Relaxed structures: Ag3CuIn4Te8

In Ag3CuIn4Te8, one In atom in 8 (site 2 of 3) was replaced by Si, Zn or Zr. All runs used one cell of 32 atoms, in which the atoms and the lattice relaxed.

Si substituting for In (site 2 of 3) in Ag3CuIn4Te8 (P-4), 1 in 8, relaxed in r2SCAN:
{"group": "I-4", "cell": {"a": 9.08, "c": 25.482}, "sites": [["Ag", "4e", 0, 0, 0.2507], ["Ag", "8g", 0.2441, 0.2538, 0.3765], ["Cu", "4f", 0, 0.5, 0.5018], ["In", "2a", 0, 0, 0], ["In", "2b", 0, 0, 0.5], ["In", "2d", 0, 0.5, 0.75], ["In", "8g", 0.2488, 0.7499, 0.3766], ["Si", "2c", 0, 0.5, 0.25], ["Te", "8g", 0.0003, 0.2571, 0.3096], ["Te", "8g", 0.0008, 0.7335, 0.0579], ["Te", "8g", 0.0035, 0.2467, 0.8138], ["Te", "8g", 0.0041, 0.7369, 0.5596]]}

Si substituting for In (site 2 of 3) in Ag3CuIn4Te8 (P-4), 1 in 8, relaxed in PBEsol:
{"group": "I-4", "cell": {"a": 8.977, "c": 25.273}, "sites": [["Ag", "4e", 0, 0, 0.2505], ["Ag", "8g", 0.2436, 0.2547, 0.3763], ["Cu", "4f", 0, 0.5, 0.5024], ["In", "2a", 0, 0, 0], ["In", "2b", 0, 0, 0.5], ["In", "2d", 0, 0.5, 0.75], ["In", "8g", 0.2488, 0.7495, 0.3767], ["Si", "2c", 0, 0.5, 0.25], ["Te", "8g", 0.0027, 0.255, 0.3094], ["Te", "8g", 0.0034, 0.7309, 0.0579], ["Te", "8g", 0.0062, 0.2443, 0.8139], ["Te", "8g", 0.0071, 0.7354, 0.5601]]}

Si substituting for In (site 2 of 3) in Ag3CuIn4Te8 (P-4), 1 in 8, relaxed in HSE06:
{"group": "I-4", "cell": {"a": 9.099, "c": 25.491}, "sites": [["Ag", "4e", 0, 0, 0.2506], ["Ag", "8g", 0.2447, 0.2534, 0.3762], ["Cu", "4f", 0, 0.5, 0.5015], ["In", "2a", 0, 0, 0], ["In", "2b", 0, 0, 0.5], ["In", "2d", 0, 0.5, 0.75], ["In", "8g", 0.2489, 0.7501, 0.3765], ["Si", "2c", 0, 0.5, 0.25], ["Te", "8g", 0.0005, 0.2633, 0.0585], ["Te", "8g", 0.0012, 0.7418, 0.3097], ["Te", "8g", 0.0019, 0.2483, 0.8136], ["Te", "8g", 0.0026, 0.7396, 0.5599]]}

Zn substituting for In (site 2 of 3) in Ag3CuIn4Te8 (P-4), 1 in 8, relaxed in r2SCAN:
{"group": "I-4", "cell": {"a": 9.011, "c": 25.632}, "sites": [["Ag", "4e", 0, 0, 0.2524], ["Ag", "8g", 0.2432, 0.2497, 0.3772], ["Cu", "4f", 0, 0.5, 0.5008], ["In", "2a", 0, 0, 0], ["In", "2b", 0, 0, 0.5], ["In", "2d", 0, 0.5, 0.75], ["In", "8g", 0.2439, 0.7491, 0.3745], ["Te", "8g", 0.0007, 0.7355, 0.5594], ["Te", "8g", 0.0014, 0.7338, 0.0585], ["Te", "8g", 0.0042, 0.2587, 0.3098], ["Te", "8g", 0.0047, 0.245, 0.8138], ["Zn", "2c", 0, 0.5, 0.25]]}

Zn substituting for In (site 2 of 3) in Ag3CuIn4Te8 (P-4), 1 in 8, relaxed in PBEsol:
{"group": "I-4", "cell": {"a": 8.91, "c": 25.424}, "sites": [["Ag", "4e", 0, 0, 0.2522], ["Ag", "8g", 0.2436, 0.2501, 0.3771], ["Cu", "4f", 0, 0.5, 0.501], ["In", "2a", 0, 0, 0], ["In", "2b", 0, 0, 0.5], ["In", "2d", 0, 0.5, 0.75], ["In", "8g", 0.2435, 0.7492, 0.3744], ["Te", "8g", 0.0033, 0.7337, 0.5597], ["Te", "8g", 0.0038, 0.7317, 0.0587], ["Te", "8g", 0.0069, 0.2571, 0.3095], ["Te", "8g", 0.0071, 0.2424, 0.8138], ["Zn", "2c", 0, 0.5, 0.25]]}

Zn substituting for In (site 2 of 3) in Ag3CuIn4Te8 (P-4), 1 in 8, relaxed in HSE06:
{"group": "I-4", "cell": {"a": 9.068, "c": 25.457}, "sites": [["Ag", "4e", 0, 0, 0.2526], ["Ag", "8g", 0.2445, 0.2494, 0.3769], ["Cu", "4f", 0, 0.5, 0.5005], ["In", "2a", 0, 0, 0], ["In", "2b", 0, 0, 0.5], ["In", "2d", 0, 0.5, 0.75], ["In", "8g", 0.2443, 0.7493, 0.3746], ["Te", "8g", 0.0004, 0.737, 0.059], ["Te", "8g", 0.0006, 0.262, 0.5596], ["Te", "8g", 0.0027, 0.2587, 0.3103], ["Te", "8g", 0.0028, 0.2464, 0.8135], ["Zn", "2c", 0, 0.5, 0.25]]}

Zr substituting for In (site 2 of 3) in Ag3CuIn4Te8 (P-4), 1 in 8, spin-polarized, relaxed in r2SCAN:
{"group": "I-4", "cell": {"a": 9.078, "c": 25.783}, "sites": [["Ag", "4e", 0, 0, 0.2507], ["Ag", "8g", 0.2495, 0.2504, 0.8788], ["Cu", "4f", 0, 0.5, 0.0014], ["In", "2a", 0, 0, 0], ["In", "2b", 0, 0, 0.5], ["In", "2d", 0, 0.5, 0.75], ["In", "8g", 0.2465, 0.2529, 0.6223], ["Te", "8g", 0.0003, 0.7362, 0.0587], ["Te", "8g", 0.001, 0.2499, 0.3143], ["Te", "8g", 0.0033, 0.7336, 0.5573], ["Te", "8g", 0.0045, 0.2467, 0.8133], ["Zr", "2c", 0, 0.5, 0.25]]}

Zr substituting for In (site 2 of 3) in Ag3CuIn4Te8 (P-4), 1 in 8, spin-polarized, relaxed in PBEsol:
{"group": "I-4", "cell": {"a": 8.976, "c": 25.561}, "sites": [["Ag", "4e", 0, 0, 0.2504], ["Ag", "8g", 0.2498, 0.7499, 0.1214], ["Cu", "4f", 0, 0.5, 0.001], ["In", "2a", 0, 0, 0], ["In", "2b", 0, 0, 0.5], ["In", "2d", 0, 0.5, 0.75], ["In", "8g", 0.2468, 0.2524, 0.6226], ["Te", "8g", 0.0029, 0.7336, 0.0588], ["Te", "8g", 0.0042, 0.2487, 0.3134], ["Te", "8g", 0.0062, 0.7321, 0.5578], ["Te", "8g", 0.0074, 0.2443, 0.8134], ["Zr", "2c", 0, 0.5, 0.25]]}

Zr substituting for In (site 2 of 3) in Ag3CuIn4Te8 (P-4), 1 in 8, spin-polarized, relaxed in HSE06:
{"group": "I-4", "cell": {"a": 9.101, "c": 25.759}, "sites": [["Ag", "4e", 0, 0, 0.2507], ["Ag", "8g", 0.2491, 0.7498, 0.6215], ["Cu", "4f", 0, 0.5, 0.0016], ["In", "2a", 0, 0, 0], ["In", "2b", 0, 0, 0.5], ["In", "2d", 0, 0.5, 0.75], ["In", "8g", 0.2466, 0.2533, 0.6224], ["Te", "8g", 0.001, 0.2604, 0.0592], ["Te", "8g", 0.0014, 0.7495, 0.3148], ["Te", "8g", 0.0015, 0.7364, 0.5576], ["Te", "8g", 0.003, 0.2483, 0.8133], ["Zr", "2c", 0, 0.5, 0.25]]}
